Crystal record: Zr3RuCd2 (P4/mmm)

This crystal was derived from Ti3RuZn2 (P4/mmm) by replacing Zn by Cd, then replacing Ti by Zr.

r2SCAN: meta-GGA DFT (our DFT code), gave the structure
HSE06: hybrid DFT (VASP), at the r2SCAN geometry
PBEsol: plane-wave DFT (our DFT code), relaxed for itself
PBEsol+SOC: plane-wave DFT (VASP), at the r2SCAN geometry

Computing times, on virtual CPUs of a shared AMD EPYC server
Method | k-points | One run
r2SCAN (our DFT code) | 12×12×4 | 54 s on 1 CPU
PBEsol (our DFT code) | 12×12×4 | 36 s on 1 CPU
PBEsol+SOC (VASP) | 12×12×4 | not given
r2SCAN+D3(BJ) (our DFT code) | 12×12×4 | 28 s on 1 CPU
r2SCAN-L (VASP) | 12×12×4 | not given
HSE06 (VASP) | 10×10×4 | not given
One run is the wall time to compute the 6-atom cell from scratch, at fixed geometry with those k-points, plus any analysis of its bands, orbitals and charges, which differs between methods. HSE06 (VASP) takes its exact exchange from every second k-point along each axis.

HSE06 tends to make a metal's bands too wide and its moments too large, so a GGA is often nearer to measurement. The density of states is a broadened average over interpolated bands, and can be 20% or more from the value at the Fermi level itself.

{"space_group": "P4/mmm (No. 123)", "abc_angstrom": [3.258, 3.258, 11.414], "angles": [90, 90, 90], "sites": [["Zr", "1a", 0, 0, 0], ["Zr", "2g", 0, 0, 0.3582], ["Cd", "2h", 0.5, 0.5, 0.1754], ["Ru", "1d", 0.5, 0.5, 0.5]]}

Property | Method and value
Formation energy (eV/atom) | r2SCAN gives −0.289, PBEsol gives −0.270
Volume per atom (Å³) | r2SCAN gives 20.20, PBEsol gives 19.63
Bulk modulus (GPa) | PBEsol gives 120
Density of states at E_F (states/eV per atom) | r2SCAN gives 0.76, HSE06 gives 0.47, PBEsol gives 0.89, PBEsol+SOC gives 0.87
Shear modulus (GPa) | PBEsol gives 33
Debye temperature from elasticity (K) | PBEsol gives 246
Highest phonon at Γ (cm⁻¹) | r2SCAN gives 216, PBEsol gives 217

It has no band gap in r2SCAN, and the states at the Fermi level are mainly Zr d. It has none in HSE06 either. The hybrid HSE06 in our DFT code has no result, as its electronic state failed the program's own checks.

At 0 K, r2SCAN finds no imaginary vibration at the zone centre.